Relaxed structures: TiMo3C2N2

One point defect at a time was put into TiMo3C2N2: N vacancy (next to 6 Mo); Ti-on-Mo antisite (site 1 of 3); H interstitial. The perfect cell has 32 atoms. Its lattice was held, and the atoms relaxed.

A neutral N vacancy (next to 6 Mo) in TiMo3C2N2 (P3m1), 32-atom cell, spin-polarized, relaxed in r2SCAN:
{"group": "P3m1", "cell": {"a": 5.784, "c": 11.253}, "sites": [["C", "1a", 0, 0, 0.3675], ["C", "1c", "2/3", "1/3", 0.875], ["C", "3d", 0.1662, 0.3323, 0.8774], ["C", "3d", 0.5016, 0.0033, 0.3721], ["Mo", "1b", "1/3", "2/3", 0.2511], ["Mo", "1b", "1/3", "2/3", 0.5029], ["Mo", "1b", "1/3", "2/3", 0.9962], ["Mo", "3d", 0.3217, 0.1609, 0.501], ["Mo", "3d", 0.3354, 0.1677, 0.2522], ["Mo", "3d", 0.3469, 0.1735, 0.9946], ["N", "1c", "2/3", "1/3", 0.6228], ["N", "3d", 0.0005, 0.5002, 0.13], ["N", "3d", 0.1671, 0.3342, 0.6251], ["Ti", "1b", "1/3", "2/3", 0.7511], ["Ti", "3d", 0.3332, 0.1666, 0.7488]]}

A neutral N vacancy (next to 6 Mo) in TiMo3C2N2 (P3m1), 32-atom cell, spin-polarized, relaxed in PBEsol:
{"group": "P3m1", "cell": {"a": 5.74, "c": 11.201}, "sites": [["C", "1a", 0, 0, 0.3692], ["C", "1c", "2/3", "1/3", 0.875], ["C", "3d", 0.1658, 0.3316, 0.8762], ["C", "3d", 0.5014, 0.0028, 0.3721], ["Mo", "1b", "1/3", "2/3", 0.2508], ["Mo", "1b", "1/3", "2/3", 0.5033], ["Mo", "1b", "1/3", "2/3", 0.997], ["Mo", "3d", 0.3323, 0.1662, 0.5012], ["Mo", "3d", 0.3342, 0.1671, 0.2516], ["Mo", "3d", 0.344, 0.172, 0.9948], ["N", "1c", "2/3", "1/3", 0.6248], ["N", "3d", 0.0001, 0.5001, 0.1297], ["N", "3d", 0.1667, 0.3334, 0.6255], ["Ti", "1b", "1/3", "2/3", 0.7508], ["Ti", "3d", 0.3326, 0.1663, 0.7485]]}

A neutral Ti-on-Mo antisite (site 1 of 3) in TiMo3C2N2 (P3m1), 32-atom cell, spin-polarized, relaxed in r2SCAN:
{"group": "P3m1", "cell": {"a": 5.784, "c": 11.253}, "sites": [["C", "1b", "1/3", "2/3", 0.8785], ["C", "1c", "2/3", "1/3", 0.3701], ["C", "3d", 0.1668, 0.3335, 0.3745], ["C", "3d", 0.3323, 0.1662, 0.8763], ["Mo", "1a", 0, 0, 0.4976], ["Mo", "1a", 0, 0, 0.9985], ["Mo", "3d", 0.0012, 0.5006, 0.2508], ["Mo", "3d", 0.5039, 0.0077, 0.9963], ["Mo", "3d", 0.5066, 0.0133, 0.5008], ["N", "1b", "1/3", "2/3", 0.6239], ["N", "1c", "2/3", "1/3", 0.1312], ["N", "3d", 0.166, 0.332, 0.1276], ["N", "3d", 0.3326, 0.1663, 0.6255], ["Ti", "1a", 0, 0, 0.2488], ["Ti", "1a", 0, 0, 0.7489], ["Ti", "3d", 0.0019, 0.5009, 0.749]]}

A neutral Ti-on-Mo antisite (site 1 of 3) in TiMo3C2N2 (P3m1), 32-atom cell, spin-polarized, relaxed in PBEsol:
{"group": "P3m1", "cell": {"a": 5.74, "c": 11.201}, "sites": [["C", "1b", "1/3", "2/3", 0.8762], ["C", "1c", "2/3", "1/3", 0.3718], ["C", "3d", 0.1668, 0.3335, 0.3741], ["C", "3d", 0.3329, 0.1665, 0.8753], ["Mo", "1a", 0, 0, 0.499], ["Mo", "1a", 0, 0, 0.9983], ["Mo", "3d", 0.0002, 0.5001, 0.2503], ["Mo", "3d", 0.5013, 0.0025, 0.9965], ["Mo", "3d", 0.5013, 0.0025, 0.501], ["N", "1b", "1/3", "2/3", 0.6259], ["N", "1c", "2/3", "1/3", 0.1305], ["N", "3d", 0.166, 0.3319, 0.128], ["N", "3d", 0.3335, 0.1668, 0.6263], ["Ti", "1a", 0, 0, 0.2485], ["Ti", "1a", 0, 0, 0.7485], ["Ti", "3d", 0.0006, 0.5003, 0.7488]]}

A neutral H interstitial in TiMo3C2N2 (P3m1), 32-atom cell, spin-polarized, relaxed in r2SCAN:
{"group": "P3m1", "cell": {"a": 5.784, "c": 11.253}, "sites": [["C", "1a", 0, 0, 0.373], ["C", "1c", "2/3", "1/3", 0.8793], ["C", "3d", 0.1686, 0.3372, 0.881], ["C", "3d", 0.5003, 0.0006, 0.376], ["H", "1a", 0, 0, 0.7699], ["Mo", "1b", "1/3", "2/3", 0.0005], ["Mo", "1b", "1/3", "2/3", 0.2543], ["Mo", "1b", "1/3", "2/3", 0.5039], ["Mo", "3d", 0.3155, 0.1577, 0.504], ["Mo", "3d", 0.3329, 0.1665, 0.9994], ["Mo", "3d", 0.3347, 0.1674, 0.2542], ["N", "1a", 0, 0, 0.1331], ["N", "1c", "2/3", "1/3", 0.6258], ["N", "3d", 0.0001, 0.5001, 0.134], ["N", "3d", 0.1693, 0.3386, 0.6272], ["Ti", "1b", "1/3", "2/3", 0.7534], ["Ti", "3d", 0.3389, 0.1694, 0.7517]]}

A neutral H interstitial in TiMo3C2N2 (P3m1), 32-atom cell, spin-polarized, relaxed in PBEsol:
{"group": "P3m1", "cell": {"a": 5.74, "c": 11.201}, "sites": [["C", "1a", 0, 0, 0.3746], ["C", "1c", "2/3", "1/3", 0.8782], ["C", "3d", 0.1682, 0.3364, 0.8799], ["C", "3d", 0.5003, 0.0006, 0.3752], ["H", "1a", 0, 0, 0.7826], ["Mo", "1b", "1/3", "2/3", 0.0009], ["Mo", "1b", "1/3", "2/3", 0.2538], ["Mo", "1b", "1/3", "2/3", 0.5042], ["Mo", "3d", 0.3302, 0.1651, 0.5036], ["Mo", "3d", 0.3335, 0.1668, 0.2534], ["Mo", "3d", 0.334, 0.167, 0.9994], ["N", "1a", 0, 0, 0.1324], ["N", "1c", "2/3", "1/3", 0.6273], ["N", "3d", 0, 0.5, 0.133], ["N", "3d", 0.1683, 0.3366, 0.6273], ["Ti", "1b", "1/3", "2/3", 0.7525], ["Ti", "3d", 0.3372, 0.1686, 0.7511]]}
